Relaxed structures: HfPt2O6

In HfPt2O6, every Pt atom was replaced by Ti, Zr, Sn or Pb. Each began in the structure of HfPt2O6, and the atoms and the lattice relaxed within its symmetry.

HfTi2O6 (P-31m), relaxed in r2SCAN:
{"group": "P-31m", "cell": {"a": 5.011, "c": 4.534}, "sites": [["Hf", "1b", 0, 0, 0.5], ["O", "6k", 0, 0.3434, 0.2326], ["Ti", "2c", "1/3", "2/3", 0]]}

HfTi2O6 (P-31m), relaxed in PBEsol:
{"group": "P-31m", "cell": {"a": 4.996, "c": 4.524}, "sites": [["Hf", "1b", 0, 0, 0.5], ["O", "6k", 0, 0.3433, 0.2329], ["Ti", "2c", "1/3", "2/3", 0]]}

HfZr2O6 (P-31m), relaxed in PBEsol:
{"group": "P-31m", "cell": {"a": 5.348, "c": 4.501}, "sites": [["Hf", "1b", 0, 0, 0.5], ["O", "6k", 0, 0.3299, 0.2411], ["Zr", "2c", "1/3", "2/3", 0]]}

HfPb2O6 (P-31m), relaxed in r2SCAN:
{"group": "P-31m", "cell": {"a": 5.476, "c": 4.573}, "sites": [["Hf", "1b", 0, 0, 0.5], ["O", "6k", 0, 0.3239, 0.2509], ["Pb", "2c", "1/3", "2/3", 0]]}

HfPb2O6 (P-31m), relaxed in PBEsol:
{"group": "P-31m", "cell": {"a": 5.481, "c": 4.56}, "sites": [["Hf", "1b", 0, 0, 0.5], ["O", "6k", 0, 0.3234, 0.2526], ["Pb", "2c", "1/3", "2/3", 0]]}

HfSn2O6 (P-31m), held on the lattice of HfPt2O6, relaxed in r2SCAN:
{"group": "P-31m", "cell": {"a": 5.187, "c": 4.394}, "sites": [["Hf", "1b", 0, 0, 0.5], ["O", "6k", 0, 0.3363, 0.2463], ["Sn", "2c", "1/3", "2/3", 0]]}

HfSn2O6 (P-31m), held on the lattice of HfPt2O6, relaxed in PBEsol:
{"group": "P-31m", "cell": {"a": 5.189, "c": 4.347}, "sites": [["Hf", "1b", 0, 0, 0.5], ["O", "6k", 0, 0.3364, 0.249], ["Sn", "2c", "1/3", "2/3", 0]]}
